Relaxed structures: WS2

Hydrostatic pressure was applied to WS2. The atoms and the lattice relaxed at each pressure.

WS2 (R3m), at 1.5 GPa, relaxed in PBE+D3(BJ) (VASP):
{"group": "R3m", "cell": {"a": 3.146, "c": 17.761}, "sites": [["S", "3a", 0, 0, 0.5774], ["S", "3a", 0, 0, 0.7545], ["W", "3a", 0, 0, 0.9994]]}

WS2 (R3m), at 3 GPa, relaxed in PBE+D3(BJ) (VASP):
{"group": "R3m", "cell": {"a": 3.135, "c": 17.509}, "sites": [["S", "3a", 0, 0, 0.2442], ["S", "3a", 0, 0, 0.4239], ["W", "3a", 0, 0, 0.0006]]}

WS2 (R3m), at 4.5 GPa, relaxed in PBE+D3(BJ) (VASP):
{"group": "R3m", "cell": {"a": 3.125, "c": 17.308}, "sites": [["S", "3a", 0, 0, 0.575], ["S", "3a", 0, 0, 0.7569], ["W", "3a", 0, 0, 0.9994]]}
